Computed properties of MnVO2S2 (Pm)

The starting structure is that of MnO2 (P4_2/mnm), with 1/2 of the Mn replaced by V and 1/2 of the O replaced by S in one ordered arrangement.

Method
The geometry is from PBEsol (VASP, 520 eV cutoff) under symmetry constraints. Single-point runs followed with r2SCAN (VASP) and PBE (Quantum ESPRESSO).

Computing times, on virtual CPUs of a shared server
Method | k-points | One run
PBEsol (VASP) | 8×13×7 | not given
PBE (Quantum ESPRESSO) | 8×13×7 | 3.1 min on 4 CPUs
r2SCAN (VASP) | 8×13×7 | not given
One run is the wall time to compute the 6-atom cell from scratch, at fixed geometry with those k-points, plus any analysis of its bands, orbitals and charges, which differs between methods.

A machine-learned potential finds that this structure, once disturbed, distorts and gains at least 105 meV per atom. The density of states is a broadened average over interpolated bands, and can be 20% or more from the value at the Fermi level itself. The formation energy's elemental references include antiferromagnetic fcc Mn and the S8 molecule. The spins were started parallel, and another order may lie lower.

Structure
{"space_group": "Pm (No. 6)", "abc_angstrom": [5.074, 2.964, 5.11], "angles": [90, 90.91, 90], "sites": [["O", "1a", 0.329, 0, 0.2795], ["O", "1b", 0.82, 0.5, 0.2348], ["S", "1b", 0.1609, 0.5, 0.7732], ["S", "1a", 0.6489, 0, 0.7422], ["V", "1b", 0.5282, 0.5, 0.4188], ["Mn", "1a", 0.013, 0, 0.0516]]}

Properties
Method | Formation energy (eV/atom) | Spin moment per atom (μB) | Volume per atom (Å³) | Density of states at E_F (states/eV per atom)
PBEsol | −1.295 | 0.56 | 12.81 | 0.55
r2SCAN | n/a | 0.68 | n/a | 0.36
PBE | n/a | 0.58 | n/a | 0.49

It has no band gap in PBEsol, and the states at the Fermi level are mainly V d and Mn d. The machine-learned potential PET-OMat-S has no result, as it relaxes the crystal to another structure.